Relaxed structures: LaIr3

One point defect at a time was put into LaIr3: Ir-on-La antisite (16-fold site); La vacancy (20-fold site); C interstitial. The perfect cell has 36 atoms. Its lattice was held, and the atoms relaxed.

LaIr3 (C2/m), relaxed in PBEsol:
{"group": "C2/m", "cell": {"a": 9.258, "b": 5.345, "c": 9.318, "beta": 109.34}, "sites": [["Ir", "2d", 0, 0.5, 0.5], ["Ir", "4i", 0.0781, 0.5, 0.2405], ["Ir", "4i", 0.1686, 0.5, 0.0045], ["Ir", "8j", 0.1687, 0.253, 0.759], ["La", "2a", 0, 0, 0], ["La", "4i", 0.14, 0, 0.42]]}

A neutral Ir-on-La antisite (16-fold site) in LaIr3 (C2/m), 36-atom cell, relaxed in PBEsol:
36
Lattice="8.0181 4.6292 0 0 9.2585 0 -2.6727 -1.5431 8.7919" pbc="T T T"
Ir 2.616 1.51 0.05
Ir 5.367 3.099 0.044
Ir -0.007 3.228 0.061
Ir 2.793 7.639 0.061
Ir 3.972 2.293 2.123
Ir 5.384 4.639 2.113
Ir 6.712 6.84 2.113
Ir 1.261 7.022 2.113
Ir 6.709 11.602 2.113
Ir 1.27 2.224 2.219
Ir 0.018 4.642 2.217
Ir 4.029 6.953 2.217
Ir 2.562 9.246 2.219
Ir -0.076 -0.044 2.974
La 2.691 4.653 3.714
La 5.375 9.262 3.714
Ir 2.701 1.56 4.436
Ir 5.537 6.075 4.405
Ir 0.011 6.387 4.405
La 0.036 2.906 5.066
La 5.487 3.168 5.063
La 2.535 7.837 5.066
Ir 1.298 5.374 6.586
Ir 5.302 7.695 6.586
Ir 2.713 3.085 6.696
Ir -1.325 5.388 6.706
Ir 4.004 5.417 6.706
Ir 4.028 10.066 6.696
Ir -1.364 0.788 6.765
Ir 1.345 0.776 6.763
Ir 0.001 7.683 6.765
La 0.028 3.034 8.79
La 5.327 3.076 8.771
Ir -2.647 4.456 8.762
Ir 2.535 4.738 8.762
La 2.641 7.765 8.79

A neutral La vacancy (20-fold site) in LaIr3 (C2/m), 36-atom cell, relaxed in PBEsol:
{"group": "C2/m", "cell": {"a": 9.258, "b": 16.036, "c": 9.318, "beta": 109.34}, "sites": [["Ir", "2d", 0, 0.5, 0.5], ["Ir", "4h", 0, 0.167, 0.5], ["Ir", "4i", 0.0732, 0.5, 0.222], ["Ir", "4i", 0.2056, 0.5, 0.0021], ["Ir", "8j", 0.0833, 0.1728, 0.249], ["Ir", "8j", 0.1464, 0.1445, 0], ["Ir", "8j", 0.1606, 0.4144, 0.7512], ["Ir", "8j", 0.1702, 0.0847, 0.7467], ["Ir", "8j", 0.1789, 0.2499, 0.7862], ["La", "4g", 0, 0.3335, 0], ["La", "4i", 0.1346, 0, 0.4014], ["La", "8j", 0.1403, 0.3337, 0.4206]]}

A neutral C interstitial in LaIr3 (C2/m), 36-atom cell, relaxed in PBEsol:
37
Lattice="8.0181 4.6292 0 0 9.2585 0 -2.6727 -1.5431 8.7919" pbc="T T T"
Ir 7.987 7.748 0.02
Ir 2.66 7.915 0.02
Ir 5.495 12.342 0.014
La 2.651 4.844 0.259
Ir 1.357 2.372 2.096
Ir 4.005 2.361 2.052
Ir -0.011 4.672 2.108
Ir 5.352 4.666 2.123
Ir 1.303 6.991 2.1
Ir 4.023 6.984 2.078
Ir 6.668 6.97 2.111
Ir 2.662 9.318 2.165
Ir 6.687 11.596 2.187
La 0.008 0.05 3.657
La 2.66 4.645 3.722
La 5.35 9.261 3.663
Ir 2.695 1.585 4.351
Ir 0.011 6.152 4.396
Ir 5.316 6.177 4.363
La 2.674 7.662 5.031
La 5.353 12.294 5.04
La -0.007 3.112 5.202
Ir -1.466 0.705 6.528
Ir 1.479 9.949 6.523
Ir 2.726 3.092 6.642
Ir 3.99 5.424 6.645
Ir 0.004 7.667 6.576
Ir 4.042 10.049 6.566
Ir -1.323 5.397 6.743
Ir 1.315 5.396 6.732
Ir 5.291 7.726 6.656
C 0.017 1.515 7.47
Ir 0.003 9.246 8.728
La -2.66 -1.498 8.764
Ir 2.721 4.6 8.754
La 2.663 7.704 8.752
Ir 5.19 9.317 8.759
